Relaxed structures: In2S3

Films of In2S3 with (11-20) faces were cut to different thicknesses. Each has the bulk's composition, and bare surfaces. The in-plane lattice was held at the bulk's, and all atoms relaxed.

The (11-20) surface of In2S3 (R-3), 6.5 Å film, relaxed in LDA:
20
Lattice="9.6546 0.0002 0 -0.9835 7.0983 0 0 0 18.6562" pbc="T T F"
S 1.503 3.073 6.533
S 4.234 6.142 6.59
S 8.751 0.851 6.791
In 2.708 4.812 7.823
In 9.001 3.12 7.927
In 6.25 6.393 7.898
In 1.512 1 7.964
S 6.731 3.907 8.266
S 0.337 5.683 8.344
S 3.92 1.482 8.685
S 0.415 2.067 9.971
S 3.015 4.965 10.313
S 6.276 6.741 10.391
In 4.99 0.429 10.729
In 2.823 2.549 10.692
In 6.757 4.255 10.758
In 0.644 5.835 10.833
S 5.24 2.699 11.865
S 2.833 0.476 12.123
S 8.773 4.506 12.067

The (11-20) surface of In2S3 (R-3), 9.7 Å film, relaxed in LDA:
30
Lattice="9.6546 0.0002 0 -0.9835 7.0983 0 0 0 21.8911" pbc="T T F"
S 5.569 5.958 6.166
S 2.727 3.223 6.289
S 9.145 1.932 6.619
In 4.536 4.232 7.494
In 7.047 7.053 7.642
In 1.743 1.615 7.793
In 8.727 3.709 8.331
S -0.349 6.111 8.45
S 6.43 3.099 8.803
S 3.87 1.347 9.058
S 3.491 4.846 9.738
S 0.502 2.41 9.962
S 6.332 6.962 10.018
In 0 0 10.946
In 4.827 0 10.946
In 5.824 4.408 10.875
In 2.847 2.691 11.017
S 2.339 0.137 11.873
S 8.169 4.689 11.93
S 5.18 2.252 12.154
S 4.801 5.751 12.833
S 2.242 4 13.088
S 9.02 0.988 13.441
In -0.056 3.39 13.56
In 6.928 5.484 14.098
In 1.624 0.046 14.249
In 4.135 2.867 14.398
S -0.474 5.167 15.272
S 5.944 3.876 15.602
S 3.102 1.141 15.725

The (11-20) surface of In2S3 (R-3), 12.9 Å film, relaxed in LDA:
40
Lattice="9.6546 0.0002 0 -0.9835 7.0983 0 0 0 25.1261" pbc="T T F"
S 5.513 5.927 6.2
S 2.735 3.251 6.333
S 9.143 1.886 6.579
In 4.55 4.2 7.583
In 6.991 7.056 7.644
In 1.765 1.584 7.771
In 8.762 3.684 8.266
S -0.372 6.103 8.395
S 6.487 3.091 8.836
S 3.913 1.307 9.035
S 0.541 2.388 9.881
S 3.58 4.799 9.878
S 6.301 6.905 10.04
In -0.93 7.053 10.849
In 2.846 2.613 11.004
In 5.97 4.387 10.956
In 3.819 7.083 10.986
S 2.353 0.076 11.902
S 8.194 4.838 12.103
S 5.16 2.305 12.179
S 8.83 1.244 12.947
S 4.813 5.81 13.023
S 1.982 3.474 13.224
In 1.49 0.936 14.122
In -0.467 3.564 14.14
In 7.036 6.26 14.17
In 4.282 3.595 14.277
S 6.706 3.743 15.086
S 3.795 1.161 15.245
S -0.228 5.849 15.248
S 0.423 2.242 16.091
S 7.503 0.459 16.29
S 3.724 4.545 16.732
In 4.245 6.964 16.86
In 2.571 1.965 17.355
In 6.016 3.592 17.482
In 8.457 6.448 17.543
S 4.847 1.663 18.547
S 1.6 0.298 18.793
S 7.494 4.721 18.926
